Monoclinic TiVSi2 from first principles

The starting structure is that of TiSi (Cmmm), with half of the Ti replaced by V in one ordered arrangement.

How was it computed?
r2SCAN: meta-GGA DFT (VASP), gave the structure
PBEsol: plane-wave DFT (VASP), relaxed for itself
PET-OMAD-S: machine-learned potential, relaxed for itself

Computing times, on virtual CPUs of a shared Intel Xeon server
Method | k-points | One run
r2SCAN (VASP) | 14×10×7 | not given
r2SCAN (GPAW) | 14×10×7 | 2.9 min on 8 CPUs
PBEsol (VASP) | 14×10×7 | not given
LAK (VASP) | 14×10×7 | not given
TM (VASP) | 14×10×7 | not given
HSE06 (VASP) | 12×8×6 | not given
PET-OMAD-S | n/a | under 1 s on 1 CPU
One run is the wall time to compute the 4-atom cell from scratch, at fixed geometry with those k-points, plus any analysis of its bands, orbitals and charges, which differs between methods. HSE06 (VASP) takes its exact exchange from every second k-point along each axis.

The thermal expansion is from quasi-harmonic theory to first order, for the perfect crystal. Against 85 measured crystals, PBEsol's mean coefficient was typically 8% off in insulators and 12% in metals, mostly too low, and one time in ten a quarter off or more. The phonons were computed in supercells, with k-meshes of their own and a smearing of 0.3 eV. The heat capacity is that of harmonic phonons and any free electrons at the static lattice, with the work of expansion. Against 97 measured crystals, PBEsol's heat capacity was typically 1.5% off, and one time in ten 5% or more.

Where are the atoms?
Monoclinic, P2/m (No. 10), with a = 2.732 Å, b = 3.689 Å, c = 5.534 Å, β = 101.7°
Si 2n (0.002, 1/2, 0.735)
Ti 1d (1/2, 0, 0)
V 1g (1/2, 0, 1/2)

What does the calculation predict?
Method | Formation energy (eV/atom) | Volume per atom (Å³) | Mean linear thermal expansion coefficient at 300 K (10⁻⁶/K) | Heat capacity at constant pressure at 300 K (J/(K·mol of atoms))
r2SCAN | −0.412 | 13.66 | n/a | n/a
PBEsol | −0.495 | 13.36 | 12.4 | 22.9
PET-OMAD-S | −0.495 | 13.41 | n/a | n/a

It has no band gap in r2SCAN, and the states at the Fermi level are mainly V d and Ti d. It has none in HSE06 either.

What is known of its stability?
At 0 K, PBEsol finds no imaginary vibration at the zone centre.